Relaxed structures: AlTaO4

The Al and Ta atoms of AlTaO4 were arranged in different patterns on the sites that they share. All patterns used one cell of 24 atoms with 8 of these sites, and the atoms and the lattice relaxed.

AlTaO4 (P1), Cm order with 62% unlike pairs, relaxed in PBE:
24
Lattice="5.5005 3.6235 0.1107 5.4977 -3.6205 0.1104 -0.1757 1.8111 -7.7008" pbc="T T T"
Ta 4.371 0.001 -6.467
Ta 4.372 3.623 -6.467
O 4.808 -1.81 -5.782
O 4.809 1.812 -5.782
O 2.58 0.001 -5.119
O 8.079 0.003 -5.008
O 5.062 0.001 -4.096
O 5.063 3.623 -4.096
Al 5.45 -1.81 -3.949
Al 5.451 1.812 -3.949
Ta 3.016 0.003 -3.354
Ta 8.515 0.005 -3.244
O 7.009 -1.811 -3.078
O 7.01 1.811 -3.078
O 3.901 -1.809 -2.938
O 3.903 1.813 -2.938
O 2.129 0 -1.564
O 7.628 0.002 -1.454
Al 7.341 -1.809 -1.049
Al 7.343 1.813 -1.049
O 3.24 -1.811 -0.004
O 5.93 -1.809 0.016
O 3.242 1.811 -0.004
O 5.932 1.813 0.017

AlTaO4 (P1), relaxed in PBE:
24
Lattice="5.4692 3.7222 0.355 5.4741 -3.7289 0.3522 -0.5638 1.8593 -7.6007" pbc="T T T"
O 5.821 0.179 -6.999
O 5.862 3.52 -6.994
Al 4.327 0.003 -5.94
Ta 4.154 3.723 -5.925
O 4.552 -1.857 -5.519
O 4.402 1.845 -5.452
O 2.648 -0.046 -5.028
O 8.124 0.032 -4.421
O 5.292 -0.017 -4.045
O 5.236 3.739 -3.829
Al 4.811 -1.799 -3.674
Al 4.775 1.777 -3.664
Ta 1.791 -0.026 -3.458
Al 6.908 0.028 -3.176
O 6.385 1.825 -2.782
O 6.397 -1.825 -2.694
O 3.321 -1.42 -2.748
O 3.307 1.373 -2.747
O 7.657 0.013 -1.425
O 1.736 -0.021 -1.315
Ta 7.657 -1.836 -0.687
Ta 7.841 1.835 -0.606
O 3.717 1.928 0.044
O 3.826 -1.915 0.099

AlTaO4 (Cm), Cm order with 50% unlike pairs, relaxed in PBE:
{"group": "Cm", "cell": {"a": 16.539, "b": 3.5, "c": 5.482, "beta": 97.66}, "sites": [["Al", "2a", 0.2719, 0.5, 0.9577], ["Al", "2a", 0.4154, 0, 0.8481], ["O", "2a", 0.007, 0.5, 0.6883], ["O", "2a", 0.106, 0, 0.362], ["O", "2a", 0.1932, 0.5, 0.6431], ["O", "2a", 0.2365, 0.5, 0.2525], ["O", "2a", 0.2613, 0, 0.8802], ["O", "2a", 0.3495, 0, 0.5232], ["O", "2a", 0.379, 0.5, 0.9036], ["O", "2a", 0.4806, 0, 0.1587], ["Ta", "2a", 0.0592, 0.5, 0.4177], ["Ta", "2a", 0.2403, 0, 0.4979]]}
